Ga6ScInN8 (R-3m)

This crystal was derived from Y6ScInN8 (R-3m; itself made from Y3ScN4 by substitution) by replacing Y by Ga.

Method
Structure relaxed by PBE in the program VASP. Also run on that structure: r2SCAN+rVV10 (VASP). Relaxed separately: the machine-learned potential SevenNet-0+D3(BJ).

Computing times, on virtual CPUs of a shared server
Method | k-points | One run
PBE (VASP) | 9×9×9 | 2.8 min on 12 CPUs
r2SCAN+rVV10 (VASP) | 9×9×9 | 27 min on 12 CPUs
SevenNet-0+D3(BJ) | n/a | under 1 s on 1 CPU
One run is the wall time to compute the 16-atom cell from scratch, at fixed geometry with those k-points, plus any analysis of its bands, orbitals and charges, which differs between methods.

In PBE, the valence edge lies off the points of symmetry and was only roughly located, which at times puts the hole mass 10% or more off.

Structure
The crystal is trigonal, R-3m (No. 166, hexagonal axes), with a = 3.091 Å, c = 60.298 Å. Its sites are N 6c (0, 0, 0.1883), 6c (0, 0, 0.0641), 6c (0, 0, 0.3093), 6c (0, 0, 0.4381); Sc 3b (0, 0, 1/2); Ga 6c (0, 0, 0.1251), 6c (0, 0, 0.2490), 6c (0, 0, 0.3770); In 3a (0, 0, 0). Sc has 6 N at 2.21 Å; In has 6 N at 2.30 Å; Ga has 6 N at 2.14 to 2.17 Å.

Properties
Property | Method and value
Band gap (eV) | PBE gives 0.65, r2SCAN+rVV10 gives 1.13
Formation energy (eV/atom) | PBE gives −0.159, SevenNet-0+D3(BJ) gives −0.404
Volume per atom (Å³) | PBE gives 10.40, SevenNet-0+D3(BJ) gives 10.14
Bulk modulus (GPa) | SevenNet-0+D3(BJ) gives 205
Harmonic-mean electron mass (m_e) | PBE gives 0.248
Harmonic-mean hole mass (m_e) | PBE gives 0.67

In PBE the gap is indirect; the valence edge is mainly N p; the conduction edge is mainly Ga s.

Stability
At 0 K, SevenNet-0+D3(BJ) finds no imaginary vibration in a supercell of 64 atoms.